Computed properties of HfWSeTe3 (Pm)

This crystal was derived from HfNbSeTe3 (Pm; itself made from HfTe2 by substitution) by replacing Nb by W.

The DFT code relaxed the cell in r2SCAN+rVV10, with the DFT code's soft PAW datasets, plane waves to 500 eV, Gaussian smearing of 0.1 eV. That geometry also served for the hybrid HSE06. A copy was also relaxed with rVV10.

Computing times, on virtual CPUs of a shared AMD EPYC server
Method | k-points | One run
r2SCAN+rVV10 | 6×10×6 | 3 min on 1 CPU
rVV10 | 6×10×6 | 2.5 min on 1 CPU
r2SCAN | 6×10×6 | 3.2 min on 2 CPUs
HSE06 | 5×8×5 | 1.9 min on 6 CPUs
One run is the wall time to compute the 6-atom cell from scratch, at fixed geometry with those k-points, plus any analysis of its bands, orbitals and charges, which differs between methods.

A machine-learned potential finds that this structure, once disturbed, distorts and gains at least 51 meV per atom. HSE06 tends to make a metal's bands too wide and its moments too large, so a GGA is often nearer to measurement. The density of states is a broadened average over interpolated bands, and can be 20% or more from the value at the Fermi level itself.

The crystal is monoclinic (Pm). Its primitive cell in fractional coordinates:
a, b, c = 6.378, 3.691, 6.738 Å; α, β, γ = 90°, 90.77°, 90°
Se 0.3224 0 0.7567
W 0.0047 0 0.9994
Te 0.844 0.5 0.7343
Te 0.6754 0 0.2613
Te 0.1644 0.5 0.2643
Hf 0.489 0.5 0.9839

At 0 K, rVV10 finds no imaginary vibration at the zone centre.

Property | r2SCAN+rVV10 | HSE06 | rVV10
Formation energy (eV/atom) | −0.495 | n/a | −0.346
Volume per atom (Å³) | 26.43 | n/a | 27.24
Bulk modulus (GPa) | 33 | n/a | 34
Density of states at E_F (states/eV per atom) | 0.54 | 0.45 | 0.63
Shear modulus (GPa) | 24 | n/a | 21
Highest phonon at Γ (cm⁻¹) | n/a | n/a | 207

It has no band gap in r2SCAN+rVV10. It has none in HSE06 either.